Relaxed structures: PdSe2

In PdSe2 at 3 GPa, every Pd atom was replaced by V, Nb, Mo or Pt. Each began in the structure of PdSe2, and the atoms and the lattice relaxed at 3 GPa within its symmetry.

PdSe2 (Pa-3), at 3 GPa, relaxed in PBEsol (VASP):
{"group": "Pa-3", "cell": {"a": 6.091}, "sites": [["Pd", "4a", 0, 0, 0], ["Se", "8c", 0.1174, 0.6174, 0.8826]]}

VSe2 (Pa-3), at 3 GPa, spin-polarized, relaxed in PBEsol (VASP):
{"group": "Pa-3", "cell": {"a": 6.064}, "sites": [["Se", "8c", 0.1192, 0.6192, 0.8808], ["V", "4a", 0, 0, 0]]}

NbSe2 (Pa-3), at 3 GPa, relaxed in PBEsol (VASP):
{"group": "Pa-3", "cell": {"a": 6.268}, "sites": [["Nb", "4a", 0, 0, 0], ["Se", "8c", 0.1395, 0.6395, 0.8605]]}

MoSe2 (Pa-3), at 3 GPa, spin-polarized, relaxed in PBEsol (VASP):
{"group": "Pa-3", "cell": {"a": 6.139}, "sites": [["Mo", "4a", 0, 0, 0], ["Se", "8c", 0.1307, 0.6307, 0.8693]]}

PtSe2 (Pa-3), at 3 GPa, relaxed in PBEsol (VASP):
{"group": "Pa-3", "cell": {"a": 6.095}, "sites": [["Pt", "4a", 0, 0, 0], ["Se", "8c", 0.1333, 0.6333, 0.8667]]}
